NbMo2Se6 (Cm)

The starting structure is that of MoSe2 (R3m), with 1/3 of the Mo replaced by Nb in one ordered arrangement.

r2SCAN+D3(BJ): meta-GGA DFT (our DFT code), gave the structure
HSE06+D3(BJ): hybrid DFT (our DFT code), at the r2SCAN+D3(BJ) geometry
rVV10: plane-wave DFT (our DFT code), relaxed for itself
HSE03: hybrid DFT (our DFT code), at the r2SCAN+D3(BJ) geometry

Computing times, on virtual CPUs of a shared AMD EPYC server
Method | k-points | One run
r2SCAN+D3(BJ) (our DFT code) | 9×9×9 | 5 min on 6 CPUs
r2SCAN+D3(BJ) (VASP) | 9×9×9 | not given
rVV10 (our DFT code) | 9×9×9 | 4.3 min on 2 CPUs
TM (VASP) | 9×9×9 | not given
r2SCAN (our DFT code) | 9×9×9 | 2.8 min on 2 CPUs
HSE06+D3(BJ) (our DFT code) | 9×9×9 | 7 min on 16 CPUs
HSE03 (our DFT code) | 9×9×9 | 2.9 min on 16 CPUs
One run is the wall time to compute the 9-atom cell from scratch, at fixed geometry with those k-points, plus any analysis of its bands, orbitals and charges, which differs between methods.

HSE06+D3(BJ) tends to make a metal's bands too wide and its moments too large, so a GGA is often nearer to measurement. HSE03 tends to make a metal's bands too wide and its moments too large, so a GGA is often nearer to measurement. HSE03 is the screened hybrid HSE with about the range that was first printed for it, which is shorter than HSE06's. The density of states is a broadened average over interpolated bands, and can be 20% or more from the value at the Fermi level itself. The k-mesh alone can make changes of about 3% in the density of states, so its trend here is hardly resolved.

The crystal is monoclinic (Cm). Its primitive cell in POSCAR format:
NbMo2Se6
1.0
0 -3.3653 0
-6.4158 1.6827 -0.0785
-1.2015 1.6827 -8.6651
Se Nb Mo
6 1 2
Direct
0.4431 0.7426 0.1437
0.6721 0.2575 0.0866
0.108 0.7425 0.4735
0.3375 0.2575 0.4174
0.769 0.7361 0.8019
0.0035 0.2624 0.7445
0.4423 0.9988 0.8858
0.1134 0.0001 0.2267
0.7765 0.9995 0.5534

Property | r2SCAN+D3(BJ) | HSE06+D3(BJ) | rVV10 | HSE03
Formation energy (eV/atom) | −0.824 | n/a | −0.659 | n/a
Volume per atom (Å³) | 20.75 | n/a | 21.63 | n/a
Density of states within 0.4 eV of E_F (states/eV per atom) | 0.38 | 0.28 | 0.44 | 0.32

It has no band gap in r2SCAN+D3(BJ), and the states at the Fermi level are mainly Mo d, Nb d and Se p. It has none in HSE06+D3(BJ) or HSE03 either. The tight-binding model GFN1-xTB disagrees on the density of states within 0.4 eV of E_F, giving 0.60 states/eV per atom.